Tetragonal HfTi5Si4 from first principles

This crystal was modelled from Hf3Si2 (P4/mbm) by replacing 83.3% of the Hf by Ti in an ordered pattern.

How was it computed?
We optimised the atoms and lattice with plane-wave r2SCAN in VASP, keeping the symmetry. We then ran LDA (GPAW) on the result. For comparison we relaxed it with PBEsol (Quantum ESPRESSO) and the machine-learned potential PET-MAD-S 1.6.

Computing times, on virtual CPUs of a shared Intel Xeon server
Method | k-points | One run
r2SCAN (VASP) | 5×5×9 | not given
PBEsol (Quantum ESPRESSO) | 5×5×9 | 1.7 min on 6 CPUs
LDA (GPAW) | 5×5×9 | not given
MS2 (VASP) | 5×5×9 | not given
PET-MAD-S 1.6 | n/a | under 1 s on 1 CPU
One run is the wall time to compute the 10-atom cell from scratch, at fixed geometry with those k-points, plus any analysis of its bands, orbitals and charges, which differs between methods.

The density of states is a broadened average over interpolated bands, and can be 20% or more from the value at the Fermi level itself.

Where are the atoms?
data_HfTi5Si4
_symmetry_space_group_name_H-M 'P4/m'
_symmetry_Int_Tables_number 83
_cell_length_a 6.777
_cell_length_b 6.777
_cell_length_c 3.396
_cell_angle_alpha 90
_cell_angle_beta 90
_cell_angle_gamma 90
loop_
_atom_site_label
_atom_site_fract_x
_atom_site_fract_y
_atom_site_fract_z
Si1 0.1219 0.3718 0
Ti1 0 0 0
Hf1 0.5 0.5 0
Ti2 0.3254 0.1702 0.5

What is known of its stability?
At 0 K, PET-MAD-S 1.6 finds no imaginary vibration in a supercell of 20 atoms. Its r2SCAN energy of mixing from Hf3Si2 and Ti3Si2 in the P4/mbm structure is +20 meV/atom.

What does the calculation predict?
Property | r2SCAN | PBEsol | PET-MAD-S 1.6 | LDA
Formation energy (eV/atom) | −0.790 | −0.827 | −0.808 | n/a
Volume per atom (Å³) | 15.60 | 15.27 | 15.66 | n/a
Bulk modulus (GPa) | n/a | n/a | 126 | n/a
Density of states within 0.4 eV of E_F (states/eV per atom) | 0.70 | 0.74 | n/a | 0.76

It has no band gap in r2SCAN, and the states at the Fermi level are mainly Ti d.